Relaxed structures: Nb7Co6

Biaxial strain was applied to Nb7Co6 in the (0001) plane. Positive strain is tensile. The atoms and the rest of the lattice relaxed, so that the only stress is the imposed one.

Nb7Co6 (R-3m), +3% biaxial strain in the (0001) plane, relaxed in PBE (VASP):
{"group": "R-3m", "cell": {"a": 5.12, "c": 25.46}, "sites": [["Co", "18h", 0.0093, 0.5047, 0.4118], ["Nb", "3a", 0, 0, 0], ["Nb", "6c", 0, 0, 0.1661], ["Nb", "6c", 0, 0, 0.3454], ["Nb", "6c", 0, 0, 0.4501]]}

Nb7Co6 (R-3m), +4.5% biaxial strain in the (0001) plane, relaxed in PBE (VASP):
{"group": "R-3m", "cell": {"a": 5.195, "c": 25.185}, "sites": [["Co", "18h", 0.0101, 0.505, 0.4118], ["Nb", "3a", 0, 0, 0], ["Nb", "6c", 0, 0, 0.166], ["Nb", "6c", 0, 0, 0.3448], ["Nb", "6c", 0, 0, 0.4501]]}

Nb7Co6 (R-3m), +4.5% biaxial strain in the (0001) plane, other dimensions held, relaxed in PBE (VASP):
{"group": "R-3m", "cell": {"a": 5.195, "c": 26.05}, "sites": [["Co", "18h", 0.0091, 0.5045, 0.4119], ["Nb", "3a", 0, 0, 0], ["Nb", "6c", 0, 0, 0.1662], ["Nb", "6c", 0, 0, 0.3449], ["Nb", "6c", 0, 0, 0.4497]]}
